Crystal record: LiMgCr3O7 (P21/m)

The starting structure is that of Li2Ti3O7 (P21/m), with Ti replaced by Cr, and the Li on one of its sites replaced by Mg.

Method
VASP relaxed the atoms and the lattice in PBE+U, with PBE PAW potentials (Li_sv, O, Mg, Cr_pv), a 520 eV cutoff, Gaussian smearing of 0.05 eV, U = 3.7 eV on Cr d and 3×6×3 k-points along the computed cell's own vectors. r2SCAN was run once at that geometry, with no U, from the same starting spins. Its potential for Cr has the 3p shell in the core. The spins are collinear and spin–orbit coupling is left out, so no moment has an orbital part. An atom's moment is the part within a sphere round it, so the atoms' moments needn't add up to the cell's. In a test, such moments on V to Ni lay typically 0.2 to 0.4 μB from measured ordered moments. In a test, a search of spin orders like the one below ended with antiparallel spins for three in four known antiferromagnets, and with parallel ones for seven in eight ferromagnets.

Computing times, on virtual CPUs of a shared server
Method | k-points | Work | Runs | Total CPU time
PBE+U (VASP) | 3×6×3 | 1 cell of 24 atoms, relaxed | 6 | 3.6 h
r2SCAN (VASP) | 3×6×3 | 1 cell of 24 atoms, fixed geometry | 1 | 1.7 h
A total includes any relaxation, mostly from another method's geometry, and further runs for band edges, spin states, other properties or references, whose cells and meshes can differ.

The PBE+U formation energy is against the pure elements, each relaxed by the same method but with no U on Cr. It includes the fitted corrections of Wang et al. (2021) that the Materials Project uses: −0.687 eV for each O and −1.999 eV for each Cr. In a test on known compounds, such values lay typically 0.05 eV per atom from measured enthalpies, and over 0.18 in one case of ten. It doesn't show whether the crystal is stable against other compounds.

Results
Net spin moment of the 24-atom cell: PBE+U gives 14.00 μB, r2SCAN gives 14.00 μB
Formation energy: PBE+U gives −2.266 eV/atom
Volume: PBE+U gives 10.86 Å³ per atom

In PBE+U the state given has parallel spins, and a gap at the computed k-points. Its spins started with sizes of 4 μB on Cr. The crystal was first relaxed from a start with parallel spins, and two other patterns of signs were then tried at that geometry. The first state is the one given. The nearest other had antiparallel spins that cancel, and lay 48 meV per atom of Cr above it. An order that wasn't tried may lie lower. The relaxation kept the symmetry of the atoms and their starting spins. Any distortions of under 0.02 Å were then averaged out.

Structure
The crystal is monoclinic (P21/m). Its 24-atom cell in JSON:
{"lattice_angstrom": [[7.5451, 0.0, -0.0956], [0.0, 3.832, 0.0], [-1.3382, 0.0, 9.0338]], "species": ["Li", "Li", "O", "O", "O", "O", "O", "O", "O", "O", "O", "O", "O", "O", "O", "O", "Mg", "Mg", "Cr", "Cr", "Cr", "Cr", "Cr", "Cr"], "fractional": [[0.6139, 0.75, 0.8402], [0.3861, 0.25, 0.1598], [0.2612, 0.75, 0.1797], [0.7388, 0.25, 0.8203], [0.1718, 0.75, 0.4509], [0.8282, 0.25, 0.5491], [0.4973, 0.75, 0.6196], [0.5027, 0.25, 0.3804], [0.3574, 0.75, 0.8709], [0.6426, 0.25, 0.1291], [0.0179, 0.75, 0.7512], [0.9821, 0.25, 0.2488], [0.79, 0.75, 0.3379], [0.21, 0.25, 0.6621], [0.9111, 0.75, 0.0533], [0.0889, 0.25, 0.9467], [0.4178, 0.75, 0.387], [0.5822, 0.25, 0.613], [0.148, 0.75, 0.9683], [0.852, 0.25, 0.0317], [0.2576, 0.75, 0.6747], [0.7424, 0.25, 0.3253], [0.0361, 0.75, 0.2736], [0.9639, 0.25, 0.7264]]}

Spin moments in μB, in the same order of atoms:
PBE+U: 0.00 0.00 −0.01 −0.01 −0.23 −0.23 0.00 0.00 −0.23 −0.23 −0.07 −0.07 −0.16 −0.16 −0.06 −0.06 0.00 0.00 2.87 2.87 2.42 2.42 2.39 2.39
r2SCAN: 0.00 0.00 0.02 0.02 −0.21 −0.21 0.02 0.02 −0.19 −0.19 −0.03 −0.03 −0.13 −0.13 −0.02 −0.02 0.01 0.01 2.72 2.72 2.38 2.38 2.33 2.33